Relaxed structures: Pt2GeSi

The outermost plane of Si on both faces of a (001) film of Pt2GeSi was replaced by C, Sn or Pb. The film has 16 atoms in its cell. They relaxed, at the in-plane lattice that an earlier step gave it.

A (001) film of Pt2GeSi, about 11 Å thick (on the ordered crystal's own axes), relaxed in PBEsol:
16
Lattice="4.6297 0 0 0 4.9191 0 0 0 22.1066" pbc="T T F"
Pt 2.718 2.577 6.684
Si 1.969 0.118 6.776
Ge 0.413 2.579 7.335
Pt 4.263 0.118 7.462
Ge 2.716 2.563 9.21
Pt 1.846 0.115 9.308
Si 4.177 0.1 10.012
Pt 0.417 2.577 10.09
Pt 2.732 0.137 12.016
Si 1.862 2.614 12.095
Pt 4.161 2.599 12.799
Ge 0.401 0.151 12.897
Pt 1.948 2.596 14.645
Ge 2.728 0.135 14.772
Si 4.284 2.596 15.33
Pt 0.403 0.137 15.422

A (001) film of Pt2GeSi, about 11 Å thick (on the ordered crystal's own axes), with C for the outermost Si, relaxed in PBEsol:
16
Lattice="4.6297 0 0 0 4.9191 0 0 0 21.7384" pbc="T T F"
Pt 2.478 2.081 6.565
Ge 0.201 2.891 6.865
Pt 4.581 0.349 7.074
C 2.636 0.329 7.348
Ge 2.572 2.678 8.994
Pt 1.742 0.138 9.163
Pt 0.258 2.616 9.833
Si 4.051 0.203 9.942
Si 1.736 2.511 11.797
Pt 2.573 0.098 11.905
Pt 4.057 2.576 12.575
Ge 0.257 0.036 12.745
C 0.321 2.385 14.391
Pt 2.266 2.365 14.664
Ge 2.516 4.742 14.874
Pt 0.163 0.633 15.173

A (001) film of Pt2GeSi, about 11 Å thick (on the ordered crystal's own axes), with Sn for the outermost Si, relaxed in PBEsol:
16
Lattice="4.6297 0 0 0 4.9191 0 0 0 21.7384" pbc="T T F"
Sn 1.907 0.787 5.87
Pt 2.81 3.237 6.658
Ge 0.5 3.249 7.147
Pt 4.186 0.778 7.522
Ge 2.741 2.318 9.024
Pt 1.791 4.882 9.089
Si 4.137 4.7 9.849
Pt 0.447 2.43 9.967
Pt 2.762 0.284 11.772
Si 1.822 2.933 11.89
Pt 4.106 2.751 12.649
Ge 0.426 0.396 12.714
Pt 1.871 1.936 14.216
Ge 2.815 4.384 14.591
Pt 0.496 4.396 15.08
Sn 4.221 1.927 15.869

A (001) film of Pt2GeSi, about 11 Å thick (on the ordered crystal's own axes), with Pb for the outermost Si, relaxed in PBEsol:
16
Lattice="4.6297 0 0 0 4.9191 0 0 0 21.7384" pbc="T T F"
Pb 1.937 0.927 5.634
Pt 2.836 3.394 6.728
Ge 0.522 3.323 7.09
Pt 4.197 0.882 7.571
Ge 2.708 2.319 9.016
Pt 1.773 4.861 9.099
Si 4.119 4.692 9.848
Pt 0.428 2.405 9.975
Pt 2.743 0.309 11.764
Si 1.804 2.941 11.89
Pt 4.088 2.772 12.639
Ge 0.393 0.396 12.722
Pt 1.882 1.832 14.168
Ge 2.837 4.311 14.648
Pt 0.521 4.239 15.011
Pb 4.251 1.787 16.104
